Relaxed structures: CsTlF3

Biaxial strain was applied to CsTlF3 in the (001) plane. Positive strain is tensile. The atoms and the rest of the lattice relaxed, so that the only stress is the imposed one.

CsTlF3 (Fm-3m), -2% biaxial strain in the (001) plane, relaxed in LDA (VASP):
{"group": "I4/mmm", "cell": {"a": 6.462, "c": 9.429}, "sites": [["Cs", "4d", 0, 0.5, 0.25], ["F", "4e", 0, 0, 0.2309], ["F", "8h", 0.2335, 0.2335, 0], ["Tl", "2a", 0, 0, 0], ["Tl", "2b", 0, 0, 0.5]]}

CsTlF3 (Fm-3m), -1% biaxial strain in the (001) plane, relaxed in LDA (VASP):
{"group": "I4/mmm", "cell": {"a": 6.528, "c": 9.374}, "sites": [["Cs", "4d", 0, 0.5, 0.25], ["F", "4e", 0, 0, 0.2311], ["F", "8h", 0.2325, 0.2325, 0], ["Tl", "2a", 0, 0, 0], ["Tl", "2b", 0, 0, 0.5]]}

CsTlF3 (Fm-3m), +1% biaxial strain in the (001) plane, relaxed in LDA (VASP):
{"group": "I4/mmm", "cell": {"a": 6.66, "c": 9.279}, "sites": [["Cs", "4d", 0, 0.5, 0.25], ["F", "4e", 0, 0, 0.2316], ["F", "8h", 0.2302, 0.2302, 0], ["Tl", "2a", 0, 0, 0], ["Tl", "2b", 0, 0, 0.5]]}

CsTlF3 (Fm-3m), +2% biaxial strain in the (001) plane, relaxed in LDA (VASP):
{"group": "I4/mmm", "cell": {"a": 6.726, "c": 9.237}, "sites": [["Cs", "4d", 0, 0.5, 0.25], ["F", "4e", 0, 0, 0.2318], ["F", "8h", 0.229, 0.229, 0], ["Tl", "2a", 0, 0, 0], ["Tl", "2b", 0, 0, 0.5]]}

CsTlF3 (Fm-3m), +2% biaxial strain in the (001) plane, other dimensions held, relaxed in LDA (VASP):
{"group": "I4/mmm", "cell": {"a": 6.726, "c": 9.325}, "sites": [["Cs", "4d", 0, 0.5, 0.25], ["F", "4e", 0, 0, 0.2309], ["F", "8h", 0.2288, 0.2288, 0], ["Tl", "2a", 0, 0, 0], ["Tl", "2b", 0, 0, 0.5]]}
